Relaxed structures: Sc2InAlN4

In Sc2InAlN4, every Al atom was replaced by Ga or Y. Each began in the structure of Sc2InAlN4, and the atoms and the lattice relaxed within its symmetry.

Sc2InAlN4 (P2/m), relaxed in r2SCAN (our DFT code):
{"group": "P2/m", "cell": {"a": 5.373, "b": 3.164, "c": 5.479, "beta": 109.56}, "sites": [["Al", "1g", 0.5, 0, 0.5], ["In", "1e", 0.5, 0.5, 0], ["N", "2m", 0.2522, 0, 0.7335], ["N", "2n", 0.2569, 0.5, 0.2648], ["Sc", "1a", 0, 0, 0], ["Sc", "1f", 0, 0.5, 0.5]]}

Sc2InAlN4 (P2/m), relaxed in N12 (VASP):
{"group": "P2/m", "cell": {"a": 5.318, "b": 3.137, "c": 5.437, "beta": 109.6}, "sites": [["Al", "1g", 0.5, 0, 0.5], ["In", "1e", 0.5, 0.5, 0], ["N", "2m", 0.2511, 0, 0.7321], ["N", "2n", 0.2557, 0.5, 0.2651], ["Sc", "1a", 0, 0, 0], ["Sc", "1f", 0, 0.5, 0.5]]}

Sc2InAlN4 (P2/m), relaxed in rVV10 (Quantum ESPRESSO):
{"group": "P2/m", "cell": {"a": 5.432, "b": 3.206, "c": 5.549, "beta": 109.5}, "sites": [["Al", "1g", 0.5, 0, 0.5], ["In", "1e", 0.5, 0.5, 0], ["N", "2m", 0.2506, 0, 0.7317], ["N", "2n", 0.2547, 0.5, 0.2642], ["Sc", "1a", 0, 0, 0], ["Sc", "1f", 0, 0.5, 0.5]]}

Sc2InGaN4 (P2/m), relaxed in r2SCAN (our DFT code):
{"group": "P2/m", "cell": {"a": 5.405, "b": 3.194, "c": 5.527, "beta": 109.76}, "sites": [["Ga", "1g", 0.5, 0, 0.5], ["In", "1e", 0.5, 0.5, 0], ["N", "2m", 0.2466, 0, 0.7391], ["N", "2n", 0.2517, 0.5, 0.2587], ["Sc", "1a", 0, 0, 0], ["Sc", "1f", 0, 0.5, 0.5]]}

Sc2InGaN4 (P2/m), relaxed in N12 (VASP):
{"group": "P2/m", "cell": {"a": 5.35, "b": 3.171, "c": 5.48, "beta": 109.66}, "sites": [["Ga", "1g", 0.5, 0, 0.5], ["In", "1e", 0.5, 0.5, 0], ["N", "2m", 0.2451, 0, 0.7377], ["N", "2n", 0.2495, 0.5, 0.2579], ["Sc", "1a", 0, 0, 0], ["Sc", "1f", 0, 0.5, 0.5]]}

Sc2InYN4 (P2/m), relaxed in r2SCAN (our DFT code):
{"group": "P2/m", "cell": {"a": 5.656, "b": 3.291, "c": 5.716, "beta": 109.78}, "sites": [["In", "1f", 0, 0.5, 0.5], ["N", "2m", 0.2518, 0, 0.7633], ["N", "2n", 0.2474, 0.5, 0.2316], ["Sc", "1a", 0, 0, 0], ["Sc", "1e", 0.5, 0.5, 0], ["Y", "1g", 0.5, 0, 0.5]]}

Sc2InYN4 (P2/m), relaxed in N12 (VASP):
{"group": "P2/m", "cell": {"a": 5.594, "b": 3.259, "c": 5.666, "beta": 109.8}, "sites": [["In", "1f", 0, 0.5, 0.5], ["N", "2m", 0.2536, 0, 0.7654], ["N", "2n", 0.2481, 0.5, 0.2305], ["Sc", "1a", 0, 0, 0], ["Sc", "1e", 0.5, 0.5, 0], ["Y", "1g", 0.5, 0, 0.5]]}

Sc2InYN4 (P2/m), relaxed in rVV10 (Quantum ESPRESSO):
{"group": "P2/m", "cell": {"a": 5.712, "b": 3.326, "c": 5.78, "beta": 109.83}, "sites": [["In", "1f", 0, 0.5, 0.5], ["N", "2m", 0.254, 0, 0.7659], ["N", "2n", 0.2487, 0.5, 0.2304], ["Sc", "1a", 0, 0, 0], ["Sc", "1e", 0.5, 0.5, 0], ["Y", "1g", 0.5, 0, 0.5]]}

Sc2InYN4 (P2/m), relaxed in LDA (CP2K):
{"group": "P2/m", "cell": {"a": 5.573, "b": 3.25, "c": 5.645, "beta": 109.87}, "sites": [["In", "1f", 0, 0.5, 0.5], ["N", "2m", 0.2537, 0, 0.7654], ["N", "2n", 0.2485, 0.5, 0.2302], ["Sc", "1a", 0, 0, 0], ["Sc", "1e", 0.5, 0.5, 0], ["Y", "1g", 0.5, 0, 0.5]]}
